Relaxed structures: CaPdAl6

In CaPdAl6, every Pd atom was replaced by Cu, Zn or Au. Each began in the structure of CaPdAl6, and the atoms and the lattice relaxed within its symmetry.

CaPdAl6 (P4/mmm), relaxed in vdW-DF-cx (VASP):
{"group": "P4/mmm", "cell": {"a": 4.22, "c": 8.643}, "sites": [["Al", "2h", 0.5, 0.5, 0.1467], ["Al", "4i", 0, 0.5, 0.3328], ["Ca", "1a", 0, 0, 0], ["Pd", "1b", 0, 0, 0.5]]}

CaPdAl6 (P4/mmm), relaxed in GAM (VASP) (doubtful: it relaxed to a cell whose proportions differ from the given one's by over 8%):
{"group": "P4/mmm", "cell": {"a": 4.039, "c": 8.978}, "sites": [["Al", "2h", 0.5, 0.5, 0.1386], ["Al", "4i", 0, 0.5, 0.3216], ["Ca", "1a", 0, 0, 0], ["Pd", "1b", 0, 0, 0.5]]}

CaPdAl6 (P4/mmm), relaxed in LAK (VASP):
{"group": "P4/mmm", "cell": {"a": 4.261, "c": 8.571}, "sites": [["Al", "2h", 0.5, 0.5, 0.1481], ["Al", "4i", 0, 0.5, 0.3312], ["Ca", "1a", 0, 0, 0], ["Pd", "1b", 0, 0, 0.5]]}

CaPdAl6 (P4/mmm), relaxed in HSE06 (our DFT code):
{"group": "P4/mmm", "cell": {"a": 4.239, "c": 8.603}, "sites": [["Al", "2h", 0.5, 0.5, 0.1483], ["Al", "4i", 0, 0.5, 0.3338], ["Ca", "1a", 0, 0, 0], ["Pd", "1b", 0, 0, 0.5]]}

CaCuAl6 (P4/mmm), relaxed in PBEsol (our DFT code):
{"group": "P4/mmm", "cell": {"a": 4.167, "c": 8.547}, "sites": [["Al", "2h", 0.5, 0.5, 0.1484], ["Al", "4i", 0, 0.5, 0.3366], ["Ca", "1a", 0, 0, 0], ["Cu", "1b", 0, 0, 0.5]]}

CaCuAl6 (P4/mmm), relaxed in vdW-DF-cx (VASP):
{"group": "P4/mmm", "cell": {"a": 4.188, "c": 8.553}, "sites": [["Al", "2h", 0.5, 0.5, 0.1485], ["Al", "4i", 0, 0.5, 0.3361], ["Ca", "1a", 0, 0, 0], ["Cu", "1b", 0, 0, 0.5]]}

CaCuAl6 (P4/mmm), relaxed in GAM (VASP):
{"group": "P4/mmm", "cell": {"a": 4.06, "c": 8.649}, "sites": [["Al", "2h", 0.5, 0.5, 0.144], ["Al", "4i", 0, 0.5, 0.3321], ["Ca", "1a", 0, 0, 0], ["Cu", "1b", 0, 0, 0.5]]}

CaCuAl6 (P4/mmm), relaxed in LAK (VASP):
{"group": "P4/mmm", "cell": {"a": 4.199, "c": 8.55}, "sites": [["Al", "2h", 0.5, 0.5, 0.1492], ["Al", "4i", 0, 0.5, 0.3349], ["Ca", "1a", 0, 0, 0], ["Cu", "1b", 0, 0, 0.5]]}

CaCuAl6 (P4/mmm), relaxed in HSE06 (our DFT code):
{"group": "P4/mmm", "cell": {"a": 4.201, "c": 8.561}, "sites": [["Al", "2h", 0.5, 0.5, 0.1486], ["Al", "4i", 0, 0.5, 0.3359], ["Ca", "1a", 0, 0, 0], ["Cu", "1b", 0, 0, 0.5]]}

CaZnAl6 (P4/mmm), relaxed in PBEsol (our DFT code):
{"group": "P4/mmm", "cell": {"a": 4.323, "c": 8.355}, "sites": [["Al", "2h", 0.5, 0.5, 0.1514], ["Al", "4i", 0, 0.5, 0.3305], ["Ca", "1a", 0, 0, 0], ["Zn", "1b", 0, 0, 0.5]]}

CaZnAl6 (P4/mmm), relaxed in vdW-DF-cx (VASP):
{"group": "P4/mmm", "cell": {"a": 4.357, "c": 8.32}, "sites": [["Al", "2h", 0.5, 0.5, 0.1523], ["Al", "4i", 0, 0.5, 0.3302], ["Ca", "1a", 0, 0, 0], ["Zn", "1b", 0, 0, 0.5]]}

CaZnAl6 (P4/mmm), relaxed in LAK (VASP):
{"group": "P4/mmm", "cell": {"a": 4.375, "c": 8.287}, "sites": [["Al", "2h", 0.5, 0.5, 0.1532], ["Al", "4i", 0, 0.5, 0.3293], ["Ca", "1a", 0, 0, 0], ["Zn", "1b", 0, 0, 0.5]]}

CaZnAl6 (P4/mmm), relaxed in HSE06 (our DFT code):
{"group": "P4/mmm", "cell": {"a": 4.393, "c": 8.287}, "sites": [["Al", "2h", 0.5, 0.5, 0.1536], ["Al", "4i", 0, 0.5, 0.3298], ["Ca", "1a", 0, 0, 0], ["Zn", "1b", 0, 0, 0.5]]}

CaAuAl6 (P4/mmm), relaxed in PBEsol (our DFT code):
{"group": "P4/mmm", "cell": {"a": 4.232, "c": 8.743}, "sites": [["Al", "2h", 0.5, 0.5, 0.1456], ["Al", "4i", 0, 0.5, 0.3269], ["Au", "1b", 0, 0, 0.5], ["Ca", "1a", 0, 0, 0]]}

CaAuAl6 (P4/mmm), relaxed in vdW-DF-cx (VASP):
{"group": "P4/mmm", "cell": {"a": 4.244, "c": 8.761}, "sites": [["Al", "2h", 0.5, 0.5, 0.1457], ["Al", "4i", 0, 0.5, 0.3267], ["Au", "1b", 0, 0, 0.5], ["Ca", "1a", 0, 0, 0]]}

CaAuAl6 (P4/mmm), relaxed in LAK (VASP):
{"group": "P4/mmm", "cell": {"a": 4.252, "c": 8.763}, "sites": [["Al", "2h", 0.5, 0.5, 0.1464], ["Al", "4i", 0, 0.5, 0.3255], ["Au", "1b", 0, 0, 0.5], ["Ca", "1a", 0, 0, 0]]}

CaAuAl6 (P4/mmm), relaxed in HSE06 (our DFT code):
{"group": "P4/mmm", "cell": {"a": 4.255, "c": 8.751}, "sites": [["Al", "2h", 0.5, 0.5, 0.1461], ["Al", "4i", 0, 0.5, 0.3274], ["Au", "1b", 0, 0, 0.5], ["Ca", "1a", 0, 0, 0]]}
